Relaxed structures: Y2C

Films of Y2C with (001) faces were cut to different thicknesses. Each has the bulk's composition, and bare surfaces. The in-plane lattice was held at the bulk's, and all atoms relaxed.

Y2C (Fd-3m), relaxed in r2SCAN:
{"group": "Fd-3m", "origin": 2, "cell": {"a": 10.346}, "sites": [["C", "16c", 0, 0, 0], ["Y", "32e", 0.009, 0.009, 0.241]]}

Y2C (Fd-3m), relaxed in PBEsol:
{"group": "Fd-3m", "origin": 2, "cell": {"a": 10.209}, "sites": [["C", "16c", 0, 0, 0], ["Y", "32e", 0.0088, 0.0088, 0.2412]]}

Y2C (Fd-3m), relaxed in r2SCAN+SOC:
{"group": "Fd-3m", "origin": 2, "cell": {"a": 10.345}, "sites": [["C", "16c", 0, 0, 0], ["Y", "32e", 0.009, 0.009, 0.241]]}

The (001) surface of Y2C (Fd-3m), 5.1 Å film, relaxed in r2SCAN:
12
Lattice="7.316 0 0 0 7.316 0 0 0 15.7315" pbc="T T F"
Y 1.662 0 6.644
Y 5.654 0 6.644
Y 1.626 3.658 6.567
Y 5.69 3.658 6.567
C 0 1.883 6.759
C 0 5.433 6.759
C 1.883 0 8.972
C 5.433 0 8.972
Y 0 1.662 9.088
Y 0 5.654 9.088
Y 3.658 1.626 9.164
Y 3.658 5.69 9.164

The (001) surface of Y2C (Fd-3m), 5.1 Å film, relaxed in PBEsol:
12
Lattice="7.219 0 0 0 7.219 0 0 0 15.7315" pbc="T T F"
Y 1.608 3.61 6.595
Y 5.611 3.61 6.595
Y 1.641 0 6.652
Y 5.578 0 6.652
C 0 1.86 6.776
C 0 5.359 6.776
C 1.86 0 8.955
C 5.359 0 8.955
Y 0 1.641 9.08
Y 3.61 1.608 9.136
Y 0 5.578 9.08
Y 3.61 5.611 9.136

The (001) surface of Y2C (Fd-3m), 5.1 Å film, relaxed in r2SCAN+SOC:
12
Lattice="7.3153 0 0 0 7.3153 0 0 0 15.7315" pbc="T T F"
Y 1.662 0 6.644
Y 5.654 0 6.644
Y 1.626 3.658 6.568
Y 5.69 3.658 6.568
C 0 1.883 6.759
C 0 5.432 6.759
C 1.883 0 8.972
C 5.432 0 8.972
Y 0 1.662 9.087
Y 0 5.654 9.087
Y 3.658 1.626 9.164
Y 3.658 5.69 9.164

The (001) surface of Y2C (Fd-3m), 7.7 Å film, relaxed in r2SCAN:
18
Lattice="7.316 0 0 0 7.316 0 0 0 18.2839" pbc="T T F"
Y 1.607 3.658 6.493
Y 5.709 3.658 6.493
Y 1.641 0 6.714
Y 5.675 0 6.714
C 0 1.889 6.754
C 0 5.427 6.754
C 1.829 0 9.142
C 5.487 0 9.142
Y 0 1.725 9.136
Y 3.658 1.725 9.148
Y 0 5.591 9.136
Y 3.658 5.591 9.148
C 3.658 1.889 11.53
C 3.658 5.427 11.53
Y 2.017 0 11.57
Y 5.299 0 11.57
Y 2.051 3.658 11.791
Y 5.265 3.658 11.791

The (001) surface of Y2C (Fd-3m), 7.7 Å film, relaxed in PBEsol:
18
Lattice="7.219 0 0 0 7.219 0 0 0 18.2839" pbc="T T F"
Y 1.593 3.61 6.53
Y 5.626 3.61 6.53
Y 1.623 0 6.744
Y 5.596 0 6.744
C 0 1.869 6.788
C 0 5.35 6.788
C 1.805 0 9.142
C 5.414 0 9.142
Y 0 1.709 9.145
Y 3.61 1.709 9.138
Y 0 5.51 9.145
Y 3.61 5.51 9.138
Y 1.987 0 11.54
Y 5.232 0 11.54
C 3.61 1.869 11.496
C 3.61 5.35 11.496
Y 2.017 3.61 11.754
Y 5.202 3.61 11.754

The (001) surface of Y2C (Fd-3m), 7.7 Å film, relaxed in r2SCAN+SOC:
18
Lattice="7.3153 0 0 0 7.3153 0 0 0 18.2839" pbc="T T F"
Y 1.607 3.658 6.493
Y 5.708 3.658 6.493
Y 1.641 0 6.714
Y 5.674 0 6.714
C 0 1.889 6.754
C 0 5.426 6.754
C 1.829 0 9.142
C 5.486 0 9.142
Y 0 1.725 9.136
Y 3.658 1.725 9.148
Y 0 5.59 9.136
Y 3.658 5.59 9.148
C 3.658 1.889 11.53
C 3.658 5.426 11.53
Y 2.016 0 11.57
Y 5.299 0 11.57
Y 2.05 3.658 11.791
Y 5.265 3.658 11.791

The (001) surface of Y2C (Fd-3m), 10.2 Å film, relaxed in r2SCAN:
24
Lattice="7.316 0 0 0 7.316 0 0 0 20.8363" pbc="T T F"
Y 1.614 3.658 6.508
Y 5.702 3.658 6.508
Y 1.65 0 6.69
Y 5.666 0 6.69
C 0 1.884 6.728
C 0 5.432 6.728
C 1.829 0 9.126
C 5.487 0 9.126
Y 0 1.711 9.099
Y 0 5.605 9.099
Y 3.658 1.699 9.204
Y 3.658 5.617 9.204
Y 1.959 0 11.633
Y 5.357 0 11.633
C 3.658 1.829 11.71
Y 1.947 3.658 11.737
Y 5.369 3.658 11.737
C 3.658 5.487 11.71
Y 3.658 2.008 14.147
C 1.774 3.658 14.108
C 5.542 3.658 14.108
Y 3.658 5.308 14.147
Y 0 2.044 14.328
Y 0 5.272 14.328

The (001) surface of Y2C (Fd-3m), 10.2 Å film, relaxed in PBEsol:
24
Lattice="7.219 0 0 0 7.219 0 0 0 20.8363" pbc="T T F"
Y 1.596 3.61 6.567
Y 5.623 3.61 6.567
Y 1.63 0 6.742
Y 5.589 0 6.742
C 0 1.864 6.779
C 0 5.355 6.779
C 1.803 0 9.145
C 5.416 0 9.145
Y 0 1.692 9.129
Y 0 5.527 9.129
Y 3.61 1.682 9.215
Y 3.61 5.537 9.215
Y 1.928 0 11.622
Y 5.291 0 11.622
C 3.61 1.807 11.691
Y 1.917 3.61 11.707
Y 5.302 3.61 11.707
C 3.61 5.412 11.691
Y 3.61 1.979 14.094
C 1.746 3.61 14.057
C 5.474 3.61 14.057
Y 3.61 5.24 14.094
Y 0 2.013 14.269
Y 0 5.206 14.269

The (001) surface of Y2C (Fd-3m), 10.2 Å film, relaxed in r2SCAN+SOC:
24
Lattice="7.3153 0 0 0 7.3153 0 0 0 20.8363" pbc="T T F"
Y 1.614 3.658 6.509
Y 5.702 3.658 6.509
Y 1.65 0 6.691
Y 5.665 0 6.691
C 0 1.884 6.728
C 0 5.431 6.728
C 1.829 0 9.127
C 5.486 0 9.127
Y 0 1.71 9.099
Y 0 5.605 9.099
Y 3.658 1.698 9.203
Y 3.658 5.617 9.203
Y 1.959 0 11.633
Y 5.356 0 11.633
C 3.658 1.829 11.709
Y 1.947 3.658 11.737
Y 5.368 3.658 11.737
C 3.658 5.487 11.709
Y 3.658 2.008 14.146
C 1.774 3.658 14.108
C 5.541 3.658 14.108
Y 3.658 5.308 14.146
Y 0 2.044 14.328
Y 0 5.271 14.328

The (001) surface of Y2C (Fd-3m), 12.8 Å film, relaxed in r2SCAN:
30
Lattice="7.316 0 0 0 7.316 0 0 0 23.3886" pbc="T T F"
Y 1.611 3.658 6.484
Y 5.705 3.658 6.484
Y 1.647 0 6.678
Y 5.669 0 6.678
C 0 1.885 6.715
C 0 5.431 6.715
C 1.829 0 9.103
C 5.487 0 9.103
Y 0 1.718 9.095
Y 0 5.598 9.095
Y 3.658 1.712 9.185
Y 3.658 5.604 9.185
Y 1.972 0 11.592
Y 5.344 0 11.592
C 3.658 1.829 11.694
C 3.658 5.487 11.694
Y 1.972 3.658 11.797
Y 5.344 3.658 11.797
Y 3.658 1.946 14.204
Y 3.658 5.37 14.204
Y 0 1.94 14.293
C 1.829 3.658 14.285
C 5.487 3.658 14.285
Y 0 5.376 14.293
C 0 1.773 16.673
Y 1.647 3.658 16.711
Y 5.669 3.658 16.711
C 0 5.543 16.673
Y 1.611 0 16.905
Y 5.705 0 16.905

The (001) surface of Y2C (Fd-3m), 12.8 Å film, relaxed in PBEsol:
30
Lattice="7.219 0 0 0 7.219 0 0 0 23.3886" pbc="T T F"
Y 1.594 3.61 6.561
Y 5.625 3.61 6.561
Y 1.628 0 6.748
Y 5.592 0 6.748
C 0 1.866 6.782
C 0 5.353 6.782
C 1.803 0 9.139
C 5.416 0 9.139
Y 0 1.696 9.142
Y 0 5.523 9.142
Y 3.61 1.692 9.217
Y 3.61 5.527 9.217
Y 1.942 0 11.603
Y 5.277 0 11.603
C 3.61 1.805 11.694
C 3.61 5.414 11.694
Y 1.942 3.61 11.786
Y 5.277 3.61 11.786
Y 0 1.913 14.246
Y 3.61 1.918 14.171
C 1.803 3.61 14.25
C 5.416 3.61 14.25
Y 0 5.306 14.246
Y 3.61 5.301 14.171
C 0 1.744 16.606
Y 1.628 3.61 16.64
Y 5.592 3.61 16.64
C 0 5.476 16.606
Y 1.594 0 16.827
Y 5.625 0 16.827

The (001) surface of Y2C (Fd-3m), 12.8 Å film, relaxed in r2SCAN+SOC:
30
Lattice="7.3153 0 0 0 7.3153 0 0 0 23.3886" pbc="T T F"
Y 1.611 3.658 6.485
Y 5.704 3.658 6.485
Y 1.647 0 6.679
Y 5.668 0 6.679
C 0 1.886 6.716
C 0 5.43 6.716
C 1.828 0 9.105
C 5.487 0 9.105
Y 0 1.717 9.095
Y 0 5.598 9.095
Y 3.658 1.711 9.185
Y 3.658 5.604 9.185
Y 1.972 0 11.592
Y 5.343 0 11.592
C 3.658 1.829 11.694
C 3.658 5.486 11.694
Y 1.972 3.658 11.797
Y 5.343 3.658 11.797
Y 3.658 1.947 14.204
Y 3.658 5.369 14.204
Y 0 1.94 14.293
C 1.828 3.658 14.284
C 5.487 3.658 14.284
Y 0 5.375 14.293
C 0 1.772 16.672
Y 1.647 3.658 16.71
Y 5.668 3.658 16.71
C 0 5.543 16.672
Y 1.611 0 16.904
Y 5.704 0 16.904
